Relaxed structures: PdTeSe

One point defect at a time was put into PdTeSe: Pd interstitial; H interstitial. The perfect cell has 27 atoms. Its lattice was held, and the atoms relaxed.

A neutral Pd interstitial in PdTeSe (P3m1), 27-atom cell, relaxed in PBEsol (Quantum ESPRESSO):
{"group": "R3m", "cell": {"a": 11.719, "c": 14.598}, "sites": [["Pd", "3a", 0, 0, 0.1061], ["Pd", "3a", 0, 0, 0.4245], ["Pd", "3a", 0, 0, 0.6121], ["Pd", "3a", 0, 0, 0.7945], ["Pd", "18c", 0.0044, 0.3358, 0.4391], ["Se", "9b", 0.1066, 0.5533, 0.0161], ["Se", "9b", 0.111, 0.222, 0.0211], ["Se", "9b", 0.111, 0.5555, 0.3643], ["Te", "9b", 0.2185, 0.437, 0.1941], ["Te", "9b", 0.2191, 0.4382, 0.5465], ["Te", "9b", 0.2221, 0.4442, 0.87]]}

A neutral H interstitial in PdTeSe (P3m1), 27-atom cell, relaxed in PBEsol (Quantum ESPRESSO):
28
Lattice="-5.8594 -3.3829 4.8659 0 6.7658 4.8659 -5.8594 3.3829 -4.8659" pbc="T T T"
Te -5.908 3.357 -1.372
Pd -7.8 2.221 0.035
Pd -3.937 2.245 0.032
Pd -5.876 5.627 0.033
Se -5.845 1.113 1.263
Se -1.973 1.119 1.253
H -10.89 1.756 1.335
Se -7.831 4.516 1.274
Se -3.931 4.504 1.283
Se -5.891 7.876 1.274
Se -9.454 0.927 1.399
Te -7.776 6.724 3.404
Te -7.878 0.017 3.479
Te -3.926 -0.036 3.511
Te -9.786 3.407 3.494
Te -5.862 3.36 3.472
Te -1.966 3.37 3.467
Te -3.906 6.748 3.472
Pd -5.944 -1.099 4.881
Pd -3.917 2.248 4.903
Pd -7.836 2.256 4.898
Pd -9.748 5.613 4.901
Pd -5.863 5.62 4.893
Pd -1.97 5.62 4.903
Se -5.88 1.119 6.119
Se -7.811 4.475 6.129
Se -3.933 4.505 6.149
Te -5.856 3.387 8.377
